Relaxed structures: SiGeO4

In SiGeO4, every Si atom was replaced by Ti, Zr or Hf. Each began in the structure of SiGeO4, and the atoms and the lattice relaxed within its symmetry.

TiGeO4 (Cmmm), held on the lattice of SiGeO4, relaxed in PBEsol (VASP):
{"group": "Cmmm", "cell": {"a": 6.062, "b": 6.129, "c": 2.785}, "sites": [["Ge", "2c", 0, 0.5, 0.5], ["O", "4g", 0.1938, 0.5, 0], ["O", "4j", 0, 0.2037, 0.5], ["Ti", "2a", 0, 0, 0]]}
